Relaxed structures: Ge3N4

Biaxial strain was applied to Ge3N4 in the (0001) plane. Positive strain is tensile. The atoms and the rest of the lattice relaxed, so that the only stress is the imposed one.

Ge3N4 (P63/m), +2% biaxial strain in the (0001) plane, relaxed in PBEsol:
{"group": "P6_3/m", "cell": {"a": 8.218, "c": 3.059}, "sites": [["Ge", "6h", 0.1732, 0.7657, 0.25], ["N", "2c", "1/3", "2/3", 0.25], ["N", "6h", 0.0273, 0.696, 0.75]]}

Ge3N4 (P63/m), +3% biaxial strain in the (0001) plane, relaxed in PBEsol:
{"group": "P6_3/m", "cell": {"a": 8.298, "c": 3.048}, "sites": [["Ge", "6h", 0.1748, 0.7669, 0.25], ["N", "2c", "1/3", "2/3", 0.25], ["N", "6h", 0.028, 0.6963, 0.75]]}

Ge3N4 (P63/m), +3% biaxial strain in the (0001) plane, other dimensions held, relaxed in PBEsol:
{"group": "P6_3/m", "cell": {"a": 8.298, "c": 3.085}, "sites": [["Ge", "6h", 0.175, 0.7676, 0.25], ["N", "2c", "1/3", "2/3", 0.25], ["N", "6h", 0.0293, 0.6975, 0.75]]}
